Mn2Fe5Co (C2/m)

This crystal was built from MnFe3 (R-3m; itself made from Fe by substitution) by replacing 16.7% of the Fe by Co in an ordered pattern.

Method
The geometry is from PBEsol (VASP, 500 eV cutoff) under symmetry constraints. Values from the machine-learned potential PET-OMat-S follow a separate relaxation.

Computing times, on virtual CPUs of a shared server
Method | k-points | One run
PBEsol (VASP) | 10×10×10 | 5.9 min on 16 CPUs
PET-OMat-S | n/a | under 1 s on 1 CPU
One run is the wall time to compute the 8-atom cell from scratch, at fixed geometry with those k-points, plus any analysis of its bands, orbitals and charges, which differs between methods.

The density of states is a broadened average over interpolated bands, and can be 20% or more from the value at the Fermi level itself. The formation energy's elemental references include antiferromagnetic fcc Mn. The spins were started parallel, and another order may lie lower.

Structure
The crystal is monoclinic (C2/m). Its primitive cell in extended XYZ format, in Å:
8
Lattice="-4.7922 -0.0085 0.0147 1.6054 -2.2738 -3.9545 -1.6054 -4.5616 0.0081" pbc="T T T"
Mn -1.198 -0.002 0.004
Mn -3.594 -0.006 0.011
Co -3.594 -3.424 -1.962
Fe -1.198 -3.42 -1.97
Fe -0.395 -1.139 -1.974
Fe -2.791 -1.143 -1.966
Fe -2.001 -2.283 0.008
Fe -4.397 -2.287 0.015

Properties
Property | PBEsol | PET-OMat-S
Formation energy (eV/atom) | 0.061 | 0.048
Spin moment per atom (μB) | 1.84 | n/a
Volume per atom (Å³) | 10.79 | 11.28
Bulk modulus (GPa) | n/a | 147
Density of states within 0.4 eV of E_F (states/eV per atom) | 1.18 | n/a

It has no band gap in PBEsol, and the states at the Fermi level are mainly Fe d and Mn d.

Stability
At 0 K, PET-OMat-S finds no imaginary vibration in a supercell of 64 atoms. In PBEsol it is unstable against its elements.